NiAu2Ag (Cm)

NiAu2Ag was derived from Au3Ag (Pmm2) by replacing 33.3% of the Au by Ni in an ordered pattern.

The DFT code relaxed the cell in PBEsol, with the DFT code's soft PAW datasets, plane waves to 420 eV, Gaussian smearing of 0.1 eV. A copy was also relaxed with the hybrid HISS and the machine-learned potential MACE-MPA-0.

Computing times, on virtual CPUs of a shared AMD EPYC server
Method | k-points | One run
PBEsol | 8×8×8 | 2.4 min on 1 CPU
r2SCAN | 8×8×8 | 2.1 min on 1 CPU
HISS | 7×7×7 | 2 min on 8 CPUs
MACE-MPA-0 | n/a | under 1 s on 1 CPU
PBEsol+DMFT (w2dynamics) | 8×8×8 | not given
One run is the wall time to compute the 8-atom cell from scratch, at fixed geometry with those k-points, plus any analysis of its bands, orbitals and charges, which differs between methods. DMFT's k-points and times are for primitive cells, which can have fewer atoms, and one run covers its bands and all the iterations of its loop.

The properties listed below are for a state with no moment on Ni. HISS tends to make a metal's bands too wide and its moments too large, so a GGA is often nearer to measurement. HISS is a doubly range-separated hybrid on PBE, with exact exchange only at middle range. The density of states is a broadened average over interpolated bands, and can be 20% or more from the value at the Fermi level itself. A review of the runs doubts the density of states from HISS, as a missing or small moment may come from starting with too little spin, or none.

The crystal is monoclinic (Cm). Its primitive cell in extended XYZ format, in Å:
8
Lattice="-2.7536 4.6102 0.0684 -2.7536 -4.6102 -0.0684 2.7536 0.0712 4.8328" pbc="T T T"
Ag -2.757 -4.586 -0.052
Ag -2.75 0.025 0.016
Au -2.746 -2.31 1.56
Au -2.762 2.3 1.629
Au -1.377 4.557 2.548
Au -1.377 -2.159 3.945
Ni -1.377 0.111 2.473
Ni -1.377 2.299 3.988

Formation energy (eV/atom): PBEsol gives 0.106, MACE-MPA-0 gives 0.109
Volume per atom (Å³): PBEsol gives 15.33, HISS gives 15.79, MACE-MPA-0 gives 16.32
Bulk modulus (GPa): PBEsol gives 166, MACE-MPA-0 gives 123
Density of states within 0.4 eV of E_F (states/eV per atom): PBEsol gives 0.85, HISS gives 0.32
Shear modulus (GPa): PBEsol gives 37, MACE-MPA-0 gives 33
Debye temperature from elasticity (K): PBEsol gives 211, MACE-MPA-0 gives 200

It has no band gap in PBEsol, and the states at the Fermi level are mainly Ni d. It has none in HISS either. Dynamical mean-field theory (PBEsol+DMFT in w2dynamics; U = 8.5 eV and J = 0.93 eV on Ni d) describes the paramagnet at 600 K. Such results depend on U and J. The paramagnet is a Fermi liquid. It has a mass enhancement of 2.6 and no large unscreened d moment.

At 0 K, PBEsol finds no imaginary vibration at the zone centre. In PBEsol it is unstable against its elements.